Computed properties of Zn2Au2O5 (P-3m1)

This crystal was derived from Cd2Au2O5 (P-3m1; itself made from Ge2Sb2Te5 by substitution) by replacing Cd by Zn.

The geometry is from PBE+D3(BJ) (VASP, 520 eV cutoff) under symmetry constraints.

Computing times, on virtual CPUs of a shared server
Method | k-points | One run
PBE+D3(BJ) (VASP) | 10×10×3 | 4.6 min on 1 CPU
One run is the wall time to compute the 9-atom cell from scratch, at fixed geometry with those k-points, plus any analysis of its bands, orbitals and charges, which differs between methods.

A machine-learned potential finds that this structure, once disturbed, distorts and gains at least 255 meV per atom. The density of states is a broadened average over interpolated bands, and can be 20% or more from the value at the Fermi level itself.

data_Zn2Au2O5
_symmetry_space_group_name_H-M 'P-3m1'
_symmetry_Int_Tables_number 164
_cell_length_a 3.278
_cell_length_b 3.278
_cell_length_c 11.336
_cell_angle_alpha 90
_cell_angle_beta 90
_cell_angle_gamma 120
loop_
_atom_site_label
_atom_site_fract_x
_atom_site_fract_y
_atom_site_fract_z
O1 0 0 0
O2 0.3333 0.6667 0.2001
O3 0.6667 0.3333 0.4063
Zn1 0.6667 0.3333 0.1031
Au1 0 0 0.3295

Property | PBE+D3(BJ)
Formation energy (eV/atom) | −0.261
Volume per atom (Å³) | 11.72
Density of states at E_F (states/eV per atom) | 0.78

It has no band gap in PBE+D3(BJ), and the states at the Fermi level are mainly O p and Au d.